AuMg2GaO4 (I-42m)

AuMg2GaO4 was built from AgZn2GaO4 (I-42m) by replacing Zn by Mg, then replacing Ag by Au.

HSE06: hybrid DFT (our DFT code), gave the structure
r2SCAN: meta-GGA DFT (our DFT code), relaxed for itself
MACE-MPA-0: machine-learned potential, relaxed for itself
rSCAN: meta-GGA DFT (VASP), at the HSE06 geometry

Computing times, on virtual CPUs of a shared AMD EPYC server
Method | k-points | One run
HSE06 (our DFT code) | 10×10×10 | 50 s on 12 CPUs
HSE06 (VASP) | 3×3×3 | not given
r2SCAN (our DFT code) | 10×10×10 | 71 s on 1 CPU
rSCAN (VASP) | 10×10×10 | not given
MACE-MPA-0 | n/a | under 1 s on 1 CPU
One run is the wall time to compute the 8-atom cell from scratch, at fixed geometry with those k-points, plus any analysis of its bands, orbitals and charges, which differs between methods. Semilocal runs correct the energies, forces and stresses of HSE06 (VASP) for a coarse k-mesh, and a single run's time leaves them out.

A machine-learned potential finds that this structure, once disturbed, distorts and gains at least 15 meV per atom.

The crystal is tetragonal (I-42m). Its primitive cell in fractional coordinates:
a, b, c = 5.562, 5.562, 5.562 Å; α, β, γ = 128.7°, 128.7°, 75.5°
O 0.1567 0.571 0
O 0.429 0.429 0.5858
O 0.571 0.1567 0
O 0.8433 0.8433 0.4142
Mg 0.25 0.75 0.5
Mg 0.75 0.25 0.5
Ga 0.5 0.5 0
Au 0 0 0

At 0 K, PBEsol in the program VASP finds it unstable, with imaginary vibration at the zone centre (down to 58i cm⁻¹).

Property | HSE06 | r2SCAN | MACE-MPA-0 | rSCAN
Band gap (eV) | 1.27 | 0.30 | n/a | 0.29
Formation energy (eV/atom) | −1.801 | −1.928 | −1.883 | n/a
Volume per atom (Å³) | 12.75 | 12.74 | 13.27 | n/a
Highest phonon at Γ (cm⁻¹) | n/a | n/a | 579 | n/a

In HSE06 the gap is indirect; the conduction edge is mainly Au s and O s.